Relaxed structures: NiS2

In a sheet of NiS2, one Ni atom in 8 was replaced by Ir or Pt. All runs used one cell of 24 atoms, in which the atoms and the in-plane lattice relaxed.

A sheet of NiS2, relaxed in r2SCAN (our DFT code):
24
Lattice="5.2977 10.3533 0 -10.5953 0 0 0 0 14.1502" pbc="T T F"
S -4.642 3.189 6.499
S 0.655 3.189 6.499
S -7.291 4.576 6.499
S -1.994 4.576 6.499
S -4.642 8.366 6.499
S 0.655 8.366 6.499
S -1.994 9.752 6.499
S 3.304 9.752 6.499
Ni -5.298 0 7.075
Ni 0 0 7.075
Ni -7.946 2.588 7.075
Ni -2.649 2.588 7.075
Ni -5.298 5.177 7.075
Ni 0 5.177 7.075
Ni -2.649 7.765 7.075
Ni 2.649 7.765 7.075
S -8.602 0.601 7.651
S -3.304 0.601 7.651
S -5.953 1.987 7.651
S -0.655 1.987 7.651
S -3.304 5.778 7.651
S 1.994 5.778 7.651
S -5.953 7.164 7.651
S -0.655 7.164 7.651

A sheet of NiS2, relaxed in PBEsol (our DFT code):
24
Lattice="5.2647 10.3081 0 -10.5294 0 0 0 0 14.1502" pbc="T T F"
S -4.603 3.189 6.511
S 0.662 3.189 6.511
S -7.235 4.542 6.511
S -1.971 4.542 6.511
S -4.603 8.343 6.511
S 0.662 8.343 6.511
S -1.971 9.696 6.511
S 3.294 9.696 6.511
Ni -5.265 0 7.075
Ni 0 0 7.075
Ni -7.897 2.577 7.075
Ni -2.632 2.577 7.075
Ni -5.265 5.154 7.075
Ni 0 5.154 7.075
Ni -2.632 7.731 7.075
Ni 2.632 7.731 7.075
S -8.559 0.612 7.639
S -3.294 0.612 7.639
S -5.926 1.965 7.639
S -0.662 1.965 7.639
S -3.294 5.766 7.639
S 1.971 5.766 7.639
S -5.926 7.119 7.639
S -0.662 7.119 7.639

A sheet of NiS2, relaxed in r2SCAN+rVV10 (our DFT code):
24
Lattice="5.284 10.3122 0 -10.5679 0 0 0 0 14.1502" pbc="T T F"
S -4.631 3.173 6.492
S 0.653 3.173 6.492
S -7.273 4.561 6.492
S -1.989 4.561 6.492
S -4.631 8.33 6.492
S 0.653 8.33 6.492
S -1.989 9.717 6.492
S 3.295 9.717 6.492
Ni -5.284 0 7.075
Ni 0 0 7.075
Ni -7.926 2.578 7.075
Ni -2.642 2.578 7.075
Ni -5.284 5.156 7.075
Ni 0 5.156 7.075
Ni -2.642 7.734 7.075
Ni 2.642 7.734 7.075
S -8.579 0.595 7.658
S -3.295 0.595 7.658
S -5.937 1.983 7.658
S -0.653 1.983 7.658
S -3.295 5.752 7.658
S 1.989 5.752 7.658
S -5.937 7.139 7.658
S -0.653 7.139 7.658

A sheet of NiS2, relaxed in LDA (SIESTA):
24
Lattice="5.2374 10.2254 0 -10.4748 0 0 0 0 14.1502" pbc="T T F"
S -4.579 3.158 6.489
S 0.659 3.158 6.489
S -7.197 4.511 6.489
S -1.96 4.511 6.489
S -4.579 8.271 6.489
S 0.659 8.271 6.489
S -1.96 9.623 6.489
S 3.278 9.623 6.489
Ni -5.237 0 7.075
Ni 0 0 7.075
Ni -7.856 2.556 7.075
Ni -2.619 2.556 7.075
Ni -5.237 5.113 7.075
Ni 0 5.113 7.075
Ni -2.619 7.669 7.075
Ni 2.619 7.669 7.075
S -8.515 0.602 7.661
S -3.278 0.602 7.661
S -5.896 1.954 7.661
S -0.659 1.954 7.661
S -3.278 5.715 7.661
S 1.96 5.715 7.661
S -5.896 7.067 7.661
S -0.659 7.067 7.661

Ir substituting for Ni in a sheet of NiS2, 1 in 8, relaxed in r2SCAN (our DFT code):
24
Lattice="5.3527 10.5046 0 -10.7004 -0.0026 0 0 0 14.1502" pbc="T T F"
S -4.68 3.245 6.487
S -7.366 4.638 6.508
S -1.999 4.642 6.53
S -4.665 8.428 6.488
S 3.289 9.862 6.516
S 0.668 3.29 6.561
S 0.662 8.486 6.568
S -1.981 9.868 6.571
Ni -5.35 -0.001 7.075
Ir 0 0 7.075
Ni -8.013 2.639 7.074
Ni -2.686 2.646 7.071
Ni -5.357 5.229 7.052
Ni 0.009 5.273 7.099
Ni -2.662 7.856 7.079
Ni 2.665 7.862 7.077
S -8.636 0.64 7.634
S -3.367 0.634 7.579
S -6.01 2.016 7.582
S -3.349 5.86 7.621
S 2.018 5.864 7.642
S -6.016 7.212 7.589
S -0.683 2.074 7.662
S -0.668 7.257 7.664

Ir substituting for Ni in a sheet of NiS2, 1 in 8, relaxed in PBEsol (our DFT code):
24
Lattice="5.3217 10.4563 0 -10.6377 -0.003 0 0 0 14.1502" pbc="T T F"
S -4.641 3.242 6.503
S -7.312 4.601 6.52
S -1.974 4.607 6.544
S -4.627 8.398 6.49
S 3.273 9.805 6.511
S 0.678 3.285 6.581
S 0.667 8.462 6.577
S -1.961 9.81 6.588
Ni -5.319 -0.001 7.075
Ir 0 0 7.075
Ni -7.965 2.627 7.083
Ni -2.671 2.634 7.076
Ni -5.326 5.202 7.051
Ni 0.01 5.251 7.099
Ni -2.645 7.819 7.074
Ni 2.649 7.826 7.067
S -8.59 0.648 7.639
S -3.355 0.643 7.562
S -5.983 1.992 7.573
S -3.342 5.847 7.607
S 1.996 5.852 7.63
S -5.994 7.169 7.569
S -0.675 7.212 7.647
S -0.69 2.055 7.66

Ir substituting for Ni in a sheet of NiS2, 1 in 8, relaxed in r2SCAN+rVV10 (our DFT code):
24
Lattice="5.3391 10.4664 0 -10.6732 -0.0027 0 0 0 14.1502" pbc="T T F"
S -4.668 3.231 6.474
S -7.348 4.625 6.5
S -1.994 4.63 6.521
S -4.653 8.392 6.483
S 3.279 9.827 6.511
S 0.666 3.277 6.551
S 0.659 8.452 6.566
S -1.976 9.833 6.567
Ni -5.337 -0.001 7.075
Ir 0 0 7.075
Ni -7.992 2.631 7.071
Ni -2.678 2.637 7.068
Ni -5.343 5.209 7.051
Ni 0.009 5.255 7.099
Ni -2.656 7.826 7.083
Ni 2.658 7.833 7.08
S -8.613 0.637 7.64
S -3.358 0.63 7.583
S -5.993 2.012 7.584
S -3.34 5.834 7.629
S -6 7.187 7.599
S -0.681 2.071 7.668
S 2.014 5.839 7.651
S -0.666 7.232 7.676

Ir substituting for Ni in a sheet of NiS2, 1 in 8, relaxed in LDA (SIESTA):
24
Lattice="5.2947 10.3784 0 -10.5839 -0.0029 0 0 0 14.1502" pbc="T T F"
S -4.617 3.212 6.486
S -7.275 4.568 6.504
S -1.963 4.574 6.527
S -4.599 8.333 6.463
S 3.256 9.739 6.469
S 0.676 3.253 6.571
S 0.663 8.397 6.552
S -1.956 9.746 6.569
Ni -5.292 -0.001 7.075
Ir 0 0 7.075
Ni -7.925 2.605 7.094
Ni -2.658 2.613 7.08
Ni -5.298 5.163 7.05
Ni 0.009 5.212 7.1
Ni -2.631 7.762 7.07
Ni 2.636 7.77 7.056
S -3.334 0.63 7.581
S -5.952 1.979 7.598
S -3.327 5.801 7.623
S 1.986 5.808 7.647
S -5.965 7.122 7.579
S -8.545 0.637 7.681
S -0.69 2.042 7.688
S -0.673 7.163 7.664

Pt substituting for Ni in a sheet of NiS2, 1 in 8, relaxed in r2SCAN (our DFT code):
24
Lattice="5.3294 10.4238 0 -10.6539 -0.0025 0 0 0 14.1502" pbc="T T F"
S -4.638 8.338 6.406
S 3.237 9.814 6.386
S -4.663 3.208 6.488
S -7.336 4.587 6.513
S -1.994 4.605 6.522
S 0.639 8.421 6.504
S -1.996 9.823 6.536
S 0.667 3.231 6.584
Ni 2.649 7.813 7.016
Ni -5.327 -0.001 7.075
Pt 0 0 7.075
Ni -7.974 2.609 7.134
Ni -2.67 2.618 7.084
Ni -5.33 5.194 7.051
Ni 0.006 5.227 7.099
Ni -2.655 7.804 7.066
S -3.329 0.599 7.614
S -5.964 2 7.646
S -3.331 5.816 7.629
S 2.011 5.834 7.637
S -5.991 7.19 7.567
S -0.687 2.083 7.745
S -0.661 7.214 7.662
S -8.562 0.607 7.764

Pt substituting for Ni in a sheet of NiS2, 1 in 8, relaxed in PBEsol (our DFT code):
24
Lattice="5.2962 10.3764 0 -10.5886 -0.002 0 0 0 14.1502" pbc="T T F"
S -4.597 8.309 6.405
S 3.221 9.757 6.386
S -4.624 3.206 6.501
S -7.281 4.552 6.524
S -1.969 4.57 6.536
S 0.644 8.397 6.512
S -1.975 9.765 6.548
S 0.676 3.227 6.604
Ni -5.298 5.17 7.049
Ni 2.632 7.777 7.008
Ni -5.294 -0.001 7.075
Pt 0 0 7.075
Ni -7.925 2.598 7.142
Ni -2.655 2.606 7.088
Ni 0.006 5.204 7.102
Ni -2.638 7.768 7.063
S -5.968 7.147 7.546
S -3.317 0.609 7.602
S -5.937 1.977 7.638
S -3.323 5.804 7.614
S 1.989 5.823 7.626
S -0.669 7.168 7.649
S -0.695 2.065 7.745
S -8.514 0.618 7.764

Pt substituting for Ni in a sheet of NiS2, 1 in 8, relaxed in r2SCAN+rVV10 (our DFT code):
24
Lattice="5.3164 10.3849 0 -10.6274 -0.0028 0 0 0 14.1502" pbc="T T F"
S -4.626 8.303 6.398
S 3.228 9.78 6.378
S -4.652 3.192 6.48
S -7.318 4.572 6.506
S -1.989 4.591 6.515
S 0.637 8.386 6.498
S -1.992 9.789 6.529
S 0.665 3.216 6.578
Ni 2.643 7.784 7.016
Ni -5.314 -0.001 7.075
Pt 0 0 7.075
Ni -7.954 2.599 7.134
Ni -2.663 2.607 7.084
Ni -5.317 5.174 7.05
Ni 0.006 5.208 7.1
Ni -2.648 7.775 7.066
S -3.319 0.593 7.621
S -3.322 5.791 7.635
S 2.007 5.81 7.645
S -5.976 7.166 7.573
S -5.948 1.996 7.653
S -0.659 7.19 7.67
S -8.539 0.602 7.772
S -0.685 2.079 7.752

Pt substituting for Ni in a sheet of NiS2, 1 in 8, relaxed in LDA (SIESTA):
24
Lattice="5.2696 10.2924 0 -10.5341 -0.0026 0 0 0 14.1502" pbc="T T F"
S -4.571 8.235 6.375
S 3.204 9.684 6.355
S -4.598 3.173 6.48
S -7.244 4.516 6.505
S -1.957 4.537 6.517
S 0.639 8.324 6.488
S -1.966 9.694 6.53
S 0.673 3.195 6.592
Ni -5.271 5.126 7.046
Ni 2.62 7.716 7.001
Ni -5.267 -0.001 7.075
Pt 0 0 7.075
Ni -7.884 2.574 7.149
Ni -2.64 2.583 7.09
Ni 0.006 5.164 7.104
Ni -2.624 7.707 7.06
S -3.299 0.596 7.62
S -3.308 5.753 7.633
S 1.98 5.774 7.645
S -5.937 7.094 7.559
S -5.904 1.965 7.662
S -0.666 7.117 7.671
S -8.468 0.605 7.795
S -0.694 2.055 7.776
